Relaxed structures: ZrSn2SSe5

In ZrSn2SSe5, every Sn atom was replaced by Ti or V. Each began in the structure of ZrSn2SSe5, and the atoms and the lattice relaxed within its symmetry.

ZrSn2SSe5 (P3m1), relaxed in PBE+D3(BJ) (GPAW):
{"group": "P3m1", "cell": {"a": 3.779, "c": 17.972}, "sites": [["S", "1b", "1/3", "2/3", 0.2522], ["Se", "1b", "1/3", "2/3", 0.5757], ["Se", "1b", "1/3", "2/3", 0.913], ["Se", "1c", "2/3", "1/3", 0.092], ["Se", "1c", "2/3", "1/3", 0.4171], ["Se", "1c", "2/3", "1/3", 0.7548], ["Sn", "1a", 0, 0, 0.0026], ["Sn", "1a", 0, 0, 0.6651], ["Zr", "1a", 0, 0, 0.3276]]}

ZrTi2SSe5 (P3m1), relaxed in PBE+D3(BJ) (GPAW):
{"group": "P3m1", "cell": {"a": 3.554, "c": 17.502}, "sites": [["S", "1b", "1/3", "2/3", 0.2431], ["Se", "1b", "1/3", "2/3", 0.5816], ["Se", "1b", "1/3", "2/3", 0.9124], ["Se", "1c", "2/3", "1/3", 0.0867], ["Se", "1c", "2/3", "1/3", 0.4245], ["Se", "1c", "2/3", "1/3", 0.7559], ["Ti", "1a", 0, 0, 0.6687], ["Ti", "1a", 0, 0, 0.9997], ["Zr", "1a", 0, 0, 0.3274]]}

ZrV2SSe5 (P3m1), held on the lattice of ZrSn2SSe5, spin-polarized, relaxed in PBE+D3(BJ) (GPAW):
{"group": "P3m1", "cell": {"a": 3.78, "c": 17.966}, "sites": [["S", "1b", "1/3", "2/3", 0.2569], ["Se", "1b", "1/3", "2/3", 0.5995], ["Se", "1b", "1/3", "2/3", 0.9096], ["Se", "1c", "2/3", "1/3", 0.0629], ["Se", "1c", "2/3", "1/3", 0.4233], ["Se", "1c", "2/3", "1/3", 0.7525], ["V", "1a", 0, 0, 0.6749], ["V", "1a", 0, 0, 0.9875], ["Zr", "1a", 0, 0, 0.3329]]}
